Relaxed structures: Mn6Al17CdSi2

A second Cd atom was put on Al sites at different distances from the first, in Cd-doped Mn3Al9Si. All runs used one cell of 26 atoms, in which the atoms and the lattice relaxed.

Mn6Al17CdSi2 (Cm), relaxed in r2SCAN:
{"group": "Cm", "cell": {"a": 12.879, "b": 7.439, "c": 7.653, "beta": 90.12}, "sites": [["Al", "2a", 0.0407, 0.5, 0.7489], ["Al", "2a", 0.1959, 0, 0.9374], ["Al", "2a", 0.302, 0.5, 0.4359], ["Al", "2a", 0.3024, 0.5, 0.0645], ["Al", "2a", 0.4572, 0, 0.252], ["Al", "4b", 0.0974, 0.2975, 0.0637], ["Al", "4b", 0.0996, 0.2959, 0.436], ["Al", "4b", 0.2268, 0.317, 0.7548], ["Al", "4b", 0.2707, 0.1867, 0.2455], ["Al", "4b", 0.4, 0.2027, 0.936], ["Al", "4b", 0.4029, 0.2076, 0.5632], ["Cd", "2a", 0.2181, 0, 0.569], ["Mn", "2a", 0.1173, 0, 0.2423], ["Mn", "2a", 0.378, 0.5, 0.7496], ["Mn", "4b", 0.0572, 0.1828, 0.7515], ["Mn", "4b", 0.4399, 0.3211, 0.2501], ["Si", "2a", 0.001, 0, 0.5024], ["Si", "2a", 0.4986, 0.5, 0.9964]]}

Mn6Al17CdSi2 (Cm), relaxed in PBEsol:
{"group": "Cm", "cell": {"a": 12.876, "b": 7.44, "c": 7.643, "beta": 90.14}, "sites": [["Al", "2a", 0.0427, 0.5, 0.7479], ["Al", "2a", 0.1978, 0, 0.935], ["Al", "2a", 0.1981, 0, 0.5644], ["Al", "2a", 0.3039, 0.5, 0.0633], ["Al", "2a", 0.4593, 0, 0.2513], ["Al", "4b", 0.0976, 0.2928, 0.4367], ["Al", "4b", 0.1, 0.2976, 0.0642], ["Al", "4b", 0.2292, 0.3136, 0.7535], ["Al", "4b", 0.2732, 0.1834, 0.246], ["Al", "4b", 0.4002, 0.2043, 0.5642], ["Al", "4b", 0.4024, 0.2024, 0.9358], ["Cd", "2a", 0.2825, 0.5, 0.4307], ["Mn", "2a", 0.1219, 0, 0.2504], ["Mn", "2a", 0.3823, 0.5, 0.7579], ["Mn", "4b", 0.0602, 0.1793, 0.7499], ["Mn", "4b", 0.4429, 0.3172, 0.2485], ["Si", "2a", 0.0013, 0, 0.0029], ["Si", "2a", 0.4986, 0.5, 0.4983]]}

Mn6Al17CdSi2 (Cm), relaxed in r2SCAN+rVV10:
{"group": "Cm", "cell": {"a": 12.857, "b": 7.426, "c": 7.639, "beta": 90.12}, "sites": [["Al", "2a", 0.0429, 0.5, 0.7479], ["Al", "2a", 0.1978, 0, 0.9356], ["Al", "2a", 0.1982, 0, 0.5641], ["Al", "2a", 0.3039, 0.5, 0.0626], ["Al", "2a", 0.4592, 0, 0.2512], ["Al", "4b", 0.0973, 0.2928, 0.4369], ["Al", "4b", 0.1, 0.2976, 0.064], ["Al", "4b", 0.2292, 0.3134, 0.7542], ["Al", "4b", 0.2732, 0.1831, 0.2455], ["Al", "4b", 0.4003, 0.2039, 0.5639], ["Al", "4b", 0.4025, 0.2022, 0.9363], ["Cd", "2a", 0.2821, 0.5, 0.4309], ["Mn", "2a", 0.1219, 0, 0.2504], ["Mn", "2a", 0.3827, 0.5, 0.7576], ["Mn", "4b", 0.0602, 0.1791, 0.7499], ["Mn", "4b", 0.4428, 0.3175, 0.2485], ["Si", "2a", 0.0014, 0, 0.0032], ["Si", "2a", 0.499, 0.5, 0.498]]}

Mn3Al8CdSi (P1), close pair, spin-polarized, relaxed in r2SCAN:
26
Lattice="7.5081 0.0558 -0.0005 -3.7059 6.5459 -0.004 -0.0006 -0.0051 7.7689" pbc="T T T"
Si 3.803 6.586 0
Al 2.286 1.276 0.499
Al 5.209 1.361 0.499
Al 3.819 3.976 0.499
Mn 0.021 1.498 1.902
Al -1.361 3.551 1.897
Al 1.457 3.553 1.898
Mn -2.391 5.771 1.934
Mn 2.493 5.807 1.936
Al 0.05 5.983 1.94
Al 2.287 1.307 3.377
Al 5.217 1.381 3.384
Al 3.816 3.968 3.386
Si 0.002 0.006 3.869
Al -1.451 5.268 4.345
Al 1.545 5.334 4.338
Cd -0.006 2.846 4.375
Al 3.746 0.57 5.821
Mn 1.29 0.656 5.834
Mn 6.176 0.775 5.834
Mn 3.84 5.134 5.82
Cd 2.362 3.023 5.897
Al 5.144 3.03 5.867
Al -0.036 2.591 7.31
Al -1.409 5.205 7.285
Al 1.509 5.304 7.305

Mn3Al8CdSi (P1), close pair, spin-polarized, relaxed in PBEsol (doubtful):
26
Lattice="7.4643 0.0512 -0.0005 -3.6879 6.4923 -0.0089 -0.0007 -0.0109 7.6699" pbc="T T T"
Si 3.763 6.532 0.054
Al 2.229 1.246 0.494
Al 5.221 1.326 0.504
Al 3.792 3.984 0.499
Mn 0.032 1.549 1.855
Al -1.351 3.52 1.88
Al 1.433 3.526 1.882
Mn -2.335 5.703 1.912
Mn 2.426 5.719 1.91
Al 0.047 5.942 1.917
Al 2.221 1.282 3.333
Al 5.239 1.344 3.329
Al 3.787 3.974 3.333
Si -0.012 0.017 3.76
Cd -0.008 2.81 4.344
Al -1.462 5.216 4.29
Al 1.564 5.279 4.3
Al 3.72 0.558 5.744
Mn 3.841 5.095 5.739
Mn 1.274 0.614 5.757
Mn 6.131 0.759 5.759
Cd 2.346 2.992 5.814
Al 5.109 2.993 5.782
Al -0.03 2.529 7.189
Al -1.422 5.162 7.182
Al 1.53 5.261 7.186

Mn3Al8CdSi (Cm), middle pair, spin-polarized, relaxed in r2SCAN:
{"group": "Cm", "cell": {"a": 12.944, "b": 7.626, "c": 7.774, "beta": 90.08}, "sites": [["Al", "2a", 0.2049, 0, 0.9383], ["Al", "2a", 0.2051, 0, 0.5618], ["Al", "2a", 0.2974, 0.5, 0.0624], ["Al", "2a", 0.4613, 0, 0.25], ["Al", "4b", 0.0996, 0.292, 0.4377], ["Al", "4b", 0.1033, 0.2986, 0.0638], ["Al", "4b", 0.2283, 0.3124, 0.7548], ["Al", "4b", 0.2744, 0.1807, 0.2446], ["Al", "4b", 0.3963, 0.2047, 0.5595], ["Al", "4b", 0.3982, 0.2035, 0.941], ["Cd", "2a", 0.0376, 0.5, 0.7494], ["Cd", "2a", 0.2797, 0.5, 0.4304], ["Mn", "2a", 0.1182, 0, 0.2498], ["Mn", "2a", 0.3845, 0.5, 0.7555], ["Mn", "4b", 0.0594, 0.1625, 0.7504], ["Mn", "4b", 0.4458, 0.3227, 0.2488], ["Si", "2a", 0.0014, 0, 0.002], ["Si", "2a", 0.4996, 0.5, 0.4992]]}

Mn3Al8CdSi (Cm), middle pair, spin-polarized, relaxed in PBEsol (doubtful):
{"group": "Cm", "cell": {"a": 12.846, "b": 7.578, "c": 7.67, "beta": 90.13}, "sites": [["Al", "2a", 0.2033, 0, 0.9368], ["Al", "2a", 0.2035, 0, 0.5631], ["Al", "2a", 0.3009, 0.5, 0.0651], ["Al", "2a", 0.462, 0, 0.2513], ["Al", "4b", 0.0991, 0.2876, 0.4367], ["Al", "4b", 0.1017, 0.2928, 0.0644], ["Al", "4b", 0.2274, 0.3136, 0.7542], ["Al", "4b", 0.2746, 0.1818, 0.246], ["Al", "4b", 0.3975, 0.2096, 0.562], ["Al", "4b", 0.3997, 0.2075, 0.938], ["Cd", "2a", 0.0363, 0.5, 0.7484], ["Cd", "2a", 0.2807, 0.5, 0.4289], ["Mn", "2a", 0.1237, 0, 0.2505], ["Mn", "2a", 0.3845, 0.5, 0.7572], ["Mn", "4b", 0.0591, 0.1591, 0.7495], ["Mn", "4b", 0.4442, 0.3137, 0.2484], ["Si", "2a", 0.0006, 0, 0.012], ["Si", "2a", 0.4979, 0.5, 0.4884]]}

Mn3Al8CdSi (Cm), far pair, spin-polarized, relaxed in r2SCAN:
{"group": "Cm", "cell": {"a": 12.944, "b": 7.626, "c": 7.774, "beta": 90.06}, "sites": [["Al", "2a", 0.2028, 0, 0.9396], ["Al", "2a", 0.2953, 0.5, 0.4356], ["Al", "2a", 0.2955, 0.5, 0.0647], ["Al", "2a", 0.4592, 0, 0.25], ["Al", "4b", 0.1008, 0.2985, 0.0637], ["Al", "4b", 0.1028, 0.2978, 0.4354], ["Al", "4b", 0.2261, 0.3166, 0.756], ["Al", "4b", 0.272, 0.1854, 0.2451], ["Al", "4b", 0.3961, 0.2037, 0.9404], ["Al", "4b", 0.4001, 0.2108, 0.5586], ["Cd", "2a", 0.036, 0.5, 0.7496], ["Cd", "2a", 0.2217, 0, 0.5668], ["Mn", "2a", 0.1156, 0, 0.2448], ["Mn", "2a", 0.3817, 0.5, 0.7502], ["Mn", "4b", 0.0556, 0.164, 0.7513], ["Mn", "4b", 0.442, 0.325, 0.2495], ["Si", "2a", 0.002, 0, 0.4977], ["Si", "2a", 0.4993, 0.5, 0.001]]}

Mn3Al8CdSi (Cm), far pair, spin-polarized, relaxed in PBEsol (doubtful):
{"group": "Cm", "cell": {"a": 12.852, "b": 7.582, "c": 7.658, "beta": 90.16}, "sites": [["Al", "2a", 0.0407, 0.5, 0.7485], ["Al", "2a", 0.2013, 0, 0.9327], ["Al", "2a", 0.2016, 0, 0.5671], ["Al", "2a", 0.2985, 0.5, 0.0617], ["Al", "4b", 0.0995, 0.2862, 0.4385], ["Al", "4b", 0.1024, 0.2922, 0.0624], ["Al", "4b", 0.2278, 0.3152, 0.7534], ["Al", "4b", 0.2748, 0.1834, 0.2452], ["Al", "4b", 0.3984, 0.2086, 0.5645], ["Al", "4b", 0.4004, 0.2067, 0.9358], ["Cd", "2a", 0.2782, 0.5, 0.4314], ["Cd", "2a", 0.4652, 0, 0.2517], ["Mn", "2a", 0.1202, 0, 0.25], ["Mn", "2a", 0.381, 0.5, 0.7575], ["Mn", "4b", 0.0586, 0.1828, 0.7499], ["Mn", "4b", 0.4437, 0.3395, 0.2491], ["Si", "2a", 0.0022, 0, 0.9926], ["Si", "2a", 0.4998, 0.5, 0.509]]}

Mn3Al8CdSi (Cm), far pair, spin-polarized, relaxed in r2SCAN+rVV10:
{"group": "Cm", "cell": {"a": 12.923, "b": 7.611, "c": 7.757, "beta": 90.07}, "sites": [["Al", "2a", 0.0409, 0.5, 0.75], ["Al", "2a", 0.2046, 0, 0.9354], ["Al", "2a", 0.2048, 0, 0.5646], ["Al", "2a", 0.2971, 0.5, 0.0606], ["Al", "4b", 0.1, 0.2898, 0.4413], ["Al", "4b", 0.1039, 0.2967, 0.0597], ["Al", "4b", 0.228, 0.3146, 0.7549], ["Al", "4b", 0.2739, 0.1835, 0.2442], ["Al", "4b", 0.3972, 0.2021, 0.5645], ["Al", "4b", 0.3991, 0.2013, 0.9362], ["Cd", "2a", 0.2785, 0.5, 0.4332], ["Cd", "2a", 0.4639, 0, 0.2504], ["Mn", "2a", 0.1183, 0, 0.2498], ["Mn", "2a", 0.3844, 0.5, 0.755], ["Mn", "4b", 0.0579, 0.1749, 0.7504], ["Mn", "4b", 0.4445, 0.336, 0.2488], ["Si", "2a", 0.0008, 0, 0.9989], ["Si", "2a", 0.4982, 0.5, 0.5022]]}
